Cubic Ba2ZnSbO6 from first principles

Ba2ZnSbO6 was derived from Ba2MgSbO6 (Fm-3m) by replacing Mg by Zn.

How was it computed?
The DFT code relaxed the cell in r2SCAN, with the DFT code's soft PAW datasets, plane waves to 500 eV, Gaussian smearing of 0.1 eV. That geometry also served for the hybrid HSE06. A copy was also relaxed with PBEsol and the machine-learned potential SevenNet-0.

Computing times, on virtual CPUs of a shared AMD EPYC server
Method | k-points | One run
r2SCAN | 7×7×7 | 21 s on 1 CPU
PBEsol | 7×7×7 | 17 s on 1 CPU
r2SCAN+D3(BJ) | 7×7×7 | 14 s on 1 CPU
HSE06 | 7×7×7 | 31 s on 6 CPUs
SevenNet-0 | n/a | under 1 s on 1 CPU
One run is the wall time to compute the 10-atom cell from scratch, at fixed geometry with those k-points, plus any analysis of its bands, orbitals and charges, which differs between methods.

HSE06 tends to make a metal's bands too wide and its moments too large, so a GGA is often nearer to measurement. The density of states is a broadened average over interpolated bands, and can be 20% or more from the value at the Fermi level itself.

Where are the atoms?
The crystal is cubic (Fm-3m). Its primitive cell in fractional coordinates:
a, b, c = 5.792, 5.792, 5.792 Å; α, β, γ = 60°, 60°, 60°
O 0.743 0.257 0.257
O 0.257 0.743 0.743
O 0.257 0.743 0.257
O 0.743 0.257 0.743
O 0.257 0.257 0.743
O 0.743 0.743 0.257
Zn 0 0 0
Sb 0.5 0.5 0.5
Ba 0.25 0.25 0.25
Ba 0.75 0.75 0.75

What does the calculation predict?
Property | r2SCAN | HSE06 | PBEsol | SevenNet-0
Formation energy (eV/atom) | −2.154 | n/a | −2.014 | −1.977
Volume per atom (Å³) | 13.74 | n/a | 13.53 | 14.25
Bulk modulus (GPa) | n/a | n/a | 114 | 102
Density of states at E_F (states/eV per atom) | 0.97 | 0.84 | 0.95 | n/a
Shear modulus (GPa) | n/a | n/a | 40 | 31
Debye temperature from elasticity (K) | n/a | n/a | 339 | 301
Highest phonon at Γ (cm⁻¹) | n/a | n/a | 647 | 576

It has no band gap in r2SCAN, and the states at the Fermi level are mainly O p. It has none in HSE06 either.

What is known of its stability?
At 0 K, r2SCAN finds no imaginary vibration in a supercell of 80 atoms.